Relaxed structures: La2Pt4PdGa3

In La2Pt4PdGa3, one Ga atom in 9 (8-fold site) was replaced by Ge or Sn. All runs used one cell of 30 atoms, in which the atoms and the lattice relaxed.

Ge substituting for Ga (8-fold site) in La2Pt4PdGa3 (C222), 1 in 9, relaxed in r2SCAN (doubtful: the cells may differ in a second way, such as a distortion that only some of them made, so their differences needn't come from the stated change):
{"group": "C222", "cell": {"a": 5.74, "b": 19.151, "c": 10.652}, "sites": [["Ga", "4g", 0, 0.3254, 0], ["Ga", "4k", 0.25, 0.25, 0.4218], ["Ga", "8l", 0.2493, 0.4259, 0.6412], ["Ge", "2a", 0, 0, 0], ["La", "4k", 0.25, 0.25, 0.7394], ["La", "8l", 0.2485, 0.4139, 0.23], ["Pd", "2b", 0, 0.5, 0], ["Pd", "4g", 0, 0.1945, 0], ["Pt", "2c", 0, 0.5, 0.5], ["Pt", "2d", 0, 0, 0.5], ["Pt", "4h", 0, 0.15, 0.5], ["Pt", "4h", 0, 0.35, 0.5], ["Pt", "4k", 0.25, 0.25, 0.1905], ["Pt", "8l", 0.2374, 0.0913, 0.8714]]}

Ge substituting for Ga (8-fold site) in La2Pt4PdGa3 (C222), 1 in 9, relaxed in PBEsol (doubtful: it relaxed to a cell whose proportions differ from the given one's by over 8%):
{"group": "C222", "cell": {"a": 5.788, "b": 17.56, "c": 11.213}, "sites": [["Ga", "4g", 0, 0.3305, 0], ["Ga", "4k", 0.25, 0.25, 0.3854], ["Ga", "8l", 0.2499, 0.4201, 0.6353], ["Ge", "2a", 0, 0, 0], ["La", "4k", 0.25, 0.25, 0.7484], ["La", "8l", 0.2478, 0.416, 0.2346], ["Pd", "2b", 0, 0.5, 0], ["Pd", "4g", 0, 0.1837, 0], ["Pt", "2c", 0, 0.5, 0.5], ["Pt", "2d", 0, 0, 0.5], ["Pt", "4h", 0, 0.1611, 0.5], ["Pt", "4h", 0, 0.339, 0.5], ["Pt", "4k", 0.25, 0.25, 0.1694], ["Pt", "8l", 0.2408, 0.0869, 0.8572]]}

Sn substituting for Ga (8-fold site) in La2Pt4PdGa3 (C222), 1 in 9, relaxed in r2SCAN:
{"group": "C222", "cell": {"a": 5.846, "b": 17.561, "c": 11.472}, "sites": [["Ga", "4g", 0, 0.3323, 0], ["Ga", "4k", 0.25, 0.25, 0.3749], ["Ga", "8l", 0.2494, 0.4167, 0.6259], ["La", "4k", 0.25, 0.25, 0.7575], ["La", "8l", 0.25, 0.4163, 0.2438], ["Pd", "2b", 0, 0.5, 0], ["Pd", "4g", 0, 0.1706, 0], ["Pt", "2c", 0, 0.5, 0.5], ["Pt", "2d", 0, 0, 0.5], ["Pt", "4h", 0, 0.1666, 0.5], ["Pt", "4h", 0, 0.3333, 0.5], ["Pt", "4k", 0.25, 0.25, 0.158], ["Pt", "8l", 0.2404, 0.4126, 0.843], ["Sn", "2a", 0, 0, 0]]}

Sn substituting for Ga (8-fold site) in La2Pt4PdGa3 (C222), 1 in 9, relaxed in PBEsol:
{"group": "C222", "cell": {"a": 5.762, "b": 17.308, "c": 11.523}, "sites": [["Ga", "4g", 0, 0.3326, 0], ["Ga", "4k", 0.25, 0.25, 0.3729], ["Ga", "8l", 0.2492, 0.4166, 0.6269], ["La", "4k", 0.25, 0.25, 0.7583], ["La", "8l", 0.249, 0.0836, 0.2435], ["Pd", "2b", 0, 0.5, 0], ["Pd", "4g", 0, 0.1698, 0], ["Pt", "2c", 0, 0.5, 0.5], ["Pt", "2d", 0, 0, 0.5], ["Pt", "4h", 0, 0.1667, 0.5], ["Pt", "4h", 0, 0.3331, 0.5], ["Pt", "4k", 0.25, 0.25, 0.1581], ["Pt", "8l", 0.2406, 0.4131, 0.8417], ["Sn", "2a", 0, 0, 0]]}
